Crystal record: K2CoZn2O4 (C2/c)

The starting structure is that of K2Zn3O4 (C2/c), with the Zn on one of its sites replaced by Co.

Method
VASP relaxed the atoms and the lattice in PBE+U, with PBE PAW potentials (O, K_sv, Co, Zn), a 520 eV cutoff, Gaussian smearing of 0.05 eV, U = 3.32 eV on Co d and 4×4×4 k-points along the computed cell's own vectors. r2SCAN was run once at that geometry, with no U, from the same starting spins. The spins are collinear and spin–orbit coupling is left out, so no moment has an orbital part. An atom's moment is the part within a sphere round it, so the atoms' moments needn't add up to the cell's. In a test, such moments on V to Ni lay typically 0.2 to 0.4 μB from measured ordered moments. In a test, a search of spin orders like the one below ended with antiparallel spins for three in four known antiferromagnets, and with parallel ones for seven in eight ferromagnets.

Computing times, on virtual CPUs of a shared server
Method | k-points | Work | Runs | Total CPU time
PBE+U (VASP) | 4×4×4 | 1 cell of 18 atoms, relaxed | 6 | 3.8 h
r2SCAN (VASP) | 4×4×4 | 1 cell of 18 atoms, fixed geometry | 1 | 73 min
A total includes any relaxation, mostly from another method's geometry, and further runs for band edges, spin states, other properties or references, whose cells and meshes can differ.

The PBE+U formation energy is against the pure elements, each relaxed by the same method but with no U on Co. It includes the fitted corrections of Wang et al. (2021) that the Materials Project uses: −0.687 eV for each O and −1.638 eV for each Co. In a test on known compounds, such values lay typically 0.05 eV per atom from measured enthalpies, and over 0.18 in one case of ten. It doesn't show whether the crystal is stable against other compounds.

Structure
The crystal is monoclinic (C2/c). Its 18-atom cell in extended XYZ format, in Å:
18
Lattice="7.4878 -3.2421 -0.0493 7.4878 3.2421 -0.0493 -1.3249 0 5.6625" pbc="T T T"
O 8.286 -1.133 0.197
O 6.027 -1.133 2.535
O 5.364 1.133 5.367
O 7.624 1.133 3.028
O 3.002 -0.795 4.018
O 9.986 -0.795 4.377
O 10.649 0.795 1.546
O 3.664 0.795 1.186
K 8.64 -2.444 2.686
K 5.673 -2.444 0.046
K 5.011 2.444 2.877
K 7.977 2.444 5.518
Co 6.494 -0.105 4.198
Co 7.157 0.105 1.366
Zn 3.421 0.758 5.163
Zn 9.567 0.758 3.232
Zn 10.23 -0.758 0.401
Zn 4.083 -0.758 2.332

Spin moments in μB, in the same order of atoms:
PBE+U: 0.00 0.00 0.00 0.00 0.00 0.00 0.00 0.00 0.00 0.00 0.00 0.00 2.64 −2.64 0.00 0.00 0.00 0.00
r2SCAN: 0.00 0.00 0.00 0.00 0.00 0.00 0.00 0.00 0.00 0.00 0.00 0.00 2.58 −2.58 0.00 0.00 0.00 0.00

Results
Property | Method and value
Net spin moment of the 18-atom cell | PBE+U gives 0.00 μB, r2SCAN gives 0.00 μB
Formation energy | PBE+U gives −1.599 eV/atom
Volume | PBE+U gives 15.25 Å³ per atom

In PBE+U the state given has antiparallel spins that cancel, and a gap at the computed k-points. Its spins started with sizes of 4 μB on Co. The crystal was first relaxed from a start with parallel spins, and one other pattern of signs was then tried at that geometry. That lay 15 meV per atom of Co below the first state, so it was relaxed in its turn and is the one given. The first had parallel spins, with a net moment of 6.00 μB for this cell. An order that wasn't tried may lie lower. The relaxation kept the symmetry of the atoms and their starting spins. Any distortions of under 0.02 Å were then averaged out.